Relaxed structures: Hf2ZrTiO8

A uniaxial stress strained Hf2ZrTiO8 along [100]. Positive strain is tensile. Indices refer to the conventional cell of the ordered crystal (Pmm2). On the tetragonal axes of the simpler crystal in which Ti and Hf aren't told apart, [100] is of the type <100>. The atoms and the rest of the lattice relaxed, so that the only stress is the imposed one.

Hf2ZrTiO8 (Pmm2), -1.5% uniaxial strain along [100], relaxed in PBE (VASP):
{"group": "Pmm2", "cell": {"a": 3.906, "b": 3.971, "c": 10.508}, "sites": [["Hf", "1c", 0.5, 0, 0.242], ["Hf", "1d", 0.5, 0.5, 0.4969], ["O", "1a", 0, 0, 0.1903], ["O", "1a", 0, 0, 0.8131], ["O", "1b", 0, 0.5, 0.5504], ["O", "1b", 0, 0.5, 0.9663], ["O", "1c", 0.5, 0, 0.0368], ["O", "1c", 0.5, 0, 0.4461], ["O", "1d", 0.5, 0.5, 0.2931], ["O", "1d", 0.5, 0.5, 0.7031], ["Ti", "1a", 0, 0, 0.0008], ["Zr", "1b", 0, 0.5, 0.7612]]}

Hf2ZrTiO8 (Pmm2), +1.5% uniaxial strain along [100], relaxed in PBE (VASP):
{"group": "Pmm2", "cell": {"a": 3.96, "b": 4.025, "c": 10.33}, "sites": [["Hf", "1b", 0, 0.5, 0.7609], ["Hf", "1d", 0.5, 0.5, 0.5006], ["O", "1a", 0, 0, 0.189], ["O", "1a", 0, 0, 0.8072], ["O", "1b", 0, 0.5, 0.5517], ["O", "1b", 0, 0.5, 0.9647], ["O", "1c", 0.5, 0, 0.0316], ["O", "1c", 0.5, 0, 0.452], ["O", "1d", 0.5, 0.5, 0.2945], ["O", "1d", 0.5, 0.5, 0.7088], ["Ti", "1a", 0, 0, 0.9972], ["Zr", "1c", 0.5, 0, 0.2419]]}

Hf2ZrTiO8 (Pmm2), +3% uniaxial strain along [100], relaxed in PBE (VASP):
{"group": "Pmm2", "cell": {"a": 3.954, "b": 4.084, "c": 10.259}, "sites": [["Hf", "1b", 0, 0.5, 0.7621], ["Hf", "1d", 0.5, 0.5, 0.4994], ["O", "1a", 0, 0, 0.1899], ["O", "1a", 0, 0, 0.8063], ["O", "1b", 0, 0.5, 0.5507], ["O", "1b", 0, 0.5, 0.9652], ["O", "1c", 0.5, 0, 0.0307], ["O", "1c", 0.5, 0, 0.453], ["O", "1d", 0.5, 0.5, 0.2934], ["O", "1d", 0.5, 0.5, 0.7095], ["Ti", "1a", 0, 0, 0.9962], ["Zr", "1c", 0.5, 0, 0.2434]]}

Hf2ZrTiO8 (Pmm2), +3% uniaxial strain along [100], other dimensions held, relaxed in PBE (VASP):
{"group": "Pmm2", "cell": {"a": 3.966, "b": 4.084, "c": 10.413}, "sites": [["Hf", "1b", 0, 0.5, 0.7617], ["Hf", "1d", 0.5, 0.5, 0.4997], ["O", "1a", 0, 0, 0.1886], ["O", "1a", 0, 0, 0.808], ["O", "1b", 0, 0.5, 0.5519], ["O", "1b", 0, 0.5, 0.9629], ["O", "1c", 0.5, 0, 0.0327], ["O", "1c", 0.5, 0, 0.4515], ["O", "1d", 0.5, 0.5, 0.2952], ["O", "1d", 0.5, 0.5, 0.7081], ["Ti", "1a", 0, 0, 0.9963], ["Zr", "1c", 0.5, 0, 0.2434]]}
